Relaxed structures: MgHgS2

In MgHgS2, a fraction x of the Hg atoms was replaced by Cd. Every composition used one cell of 12 atoms with 3 of these sites, and the atoms and the lattice relaxed.

MgHgS2 (C2/m), relaxed in PBEsol:
{"group": "C2/m", "cell": {"a": 6.82, "b": 3.937, "c": 7.461, "beta": 107.72}, "sites": [["Hg", "2d", 0, 0.5, 0.5], ["Mg", "2a", 0, 0, 0], ["S", "4i", 0.1082, 0.5, 0.8245]]}

MgCdS2 (C2/m), relaxed in PBEsol (doubtful):
{"group": "C2/m", "cell": {"a": 6.812, "b": 3.934, "c": 7.488, "beta": 107.75}, "sites": [["Cd", "2d", 0, 0.5, 0.5], ["Mg", "2a", 0, 0, 0], ["S", "4i", 0.1074, 0.5, 0.8232]]}
